Relaxed structures: CoAlCl6

In CoAlCl6, every Co atom was replaced by Mn, Ni or Ir. Each began in the structure of CoAlCl6, and the atoms and the lattice relaxed within its symmetry.

CoAlCl6 (C2/m), relaxed in optB88-vdW (SIESTA):
{"group": "C2/m", "cell": {"a": 11.53, "b": 10.176, "c": 5.879, "beta": 100.06}, "sites": [["Al", "4h", 0, 0.1701, 0.5], ["Cl", "4i", 0.1118, 0.5, 0.8906], ["Cl", "4i", 0.1224, 0, 0.4017], ["Cl", "8j", 0.1149, 0.1815, 0.8703], ["Cl", "8j", 0.1162, 0.3289, 0.3556], ["Co", "4g", 0, 0.3365, 0]]}

MnAlCl6 (C2/m), spin-polarized, unstable to distortion according to a learned potential, relaxed in rev-vdW-DF2 (VASP):
{"group": "C2/m", "cell": {"a": 11.766, "b": 10.464, "c": 5.924, "beta": 101.72}, "sites": [["Al", "4h", 0, 0.1621, 0.5], ["Cl", "4i", 0.115, 0, 0.3936], ["Cl", "4i", 0.1195, 0.5, 0.9007], ["Cl", "8j", 0.114, 0.3194, 0.3661], ["Cl", "8j", 0.1182, 0.1737, 0.8596], ["Mn", "4g", 0, 0.3315, 0]]}

NiAlCl6 (C2/m), spin-polarized, relaxed in rev-vdW-DF2 (VASP):
{"group": "C2/m", "cell": {"a": 11.65, "b": 10.242, "c": 5.84, "beta": 101.55}, "sites": [["Al", "4h", 0, 0.1667, 0.5], ["Cl", "4i", 0.1137, 0.5, 0.8961], ["Cl", "4i", 0.1182, 0, 0.4014], ["Cl", "8j", 0.1138, 0.3245, 0.3613], ["Cl", "8j", 0.1163, 0.1783, 0.8669], ["Ni", "4g", 0, 0.3336, 0]]}

IrAlCl6 (C2/m), relaxed in rev-vdW-DF2 (VASP):
{"group": "C2/m", "cell": {"a": 11.614, "b": 10.373, "c": 5.986, "beta": 100.52}, "sites": [["Al", "4h", 0, 0.165, 0.5], ["Cl", "4i", 0.1137, 0.5, 0.887], ["Cl", "4i", 0.1193, 0, 0.4036], ["Cl", "8j", 0.1148, 0.1733, 0.8624], ["Cl", "8j", 0.1155, 0.3222, 0.367], ["Ir", "4g", 0, 0.3315, 0]]}

IrAlCl6 (C2/m), relaxed in optB88-vdW (SIESTA):
{"group": "C2/m", "cell": {"a": 11.564, "b": 10.422, "c": 6.019, "beta": 100.62}, "sites": [["Al", "4h", 0, 0.1658, 0.5], ["Cl", "4i", 0.1164, 0.5, 0.886], ["Cl", "4i", 0.1216, 0, 0.4016], ["Cl", "8j", 0.1172, 0.1728, 0.8654], ["Cl", "8j", 0.1178, 0.324, 0.3682], ["Ir", "4g", 0, 0.3318, 0]]}

IrAlCl6 (C2/m), held on the lattice of CoAlCl6, relaxed in r2SCAN+rVV10 (VASP):
{"group": "C2/m", "cell": {"a": 11.607, "b": 10.072, "c": 5.819, "beta": 100.04}, "sites": [["Al", "4h", 0, 0.1652, 0.5], ["Cl", "4i", 0.1164, 0.5, 0.8844], ["Cl", "4i", 0.1179, 0, 0.3928], ["Cl", "8j", 0.1166, 0.3242, 0.3708], ["Cl", "8j", 0.117, 0.1704, 0.863], ["Ir", "4g", 0, 0.3308, 0]]}

IrAlCl6 (C2/m), held on the lattice of CoAlCl6, relaxed in rev-vdW-DF2 (VASP):
{"group": "C2/m", "cell": {"a": 11.589, "b": 10.101, "c": 5.835, "beta": 100.03}, "sites": [["Al", "4h", 0, 0.1652, 0.5], ["Cl", "4i", 0.1165, 0.5, 0.8837], ["Cl", "4i", 0.1191, 0, 0.3921], ["Cl", "8j", 0.1172, 0.3249, 0.3708], ["Cl", "8j", 0.1176, 0.1701, 0.864], ["Ir", "4g", 0, 0.3308, 0]]}
